Relaxed structures: Pt2Pd

In Pt2Pd, every Pd atom was replaced by Rh or Au. Each began in the structure of Pt2Pd, and the atoms and the lattice relaxed within its symmetry.

Pt2Pd (P-3m1), relaxed in PBEsol (CP2K):
{"group": "P-3m1", "cell": {"a": 2.758, "c": 6.795}, "sites": [["Pd", "1a", 0, 0, 0], ["Pt", "2d", "1/3", "2/3", 0.6685]]}

Pt2Au (P-3m1), relaxed in PBE (VASP):
{"group": "P-3m1", "cell": {"a": 2.828, "c": 7.064}, "sites": [["Au", "1a", 0, 0, 0], ["Pt", "2d", "1/3", "2/3", 0.6626]]}

Pt2Au (P-3m1), held on the lattice of Pt2Pd, relaxed in PBE (VASP):
{"group": "P-3m1", "cell": {"a": 2.791, "c": 6.878}, "sites": [["Au", "1a", 0, 0, 0], ["Pt", "2d", "1/3", "2/3", 0.6635]]}
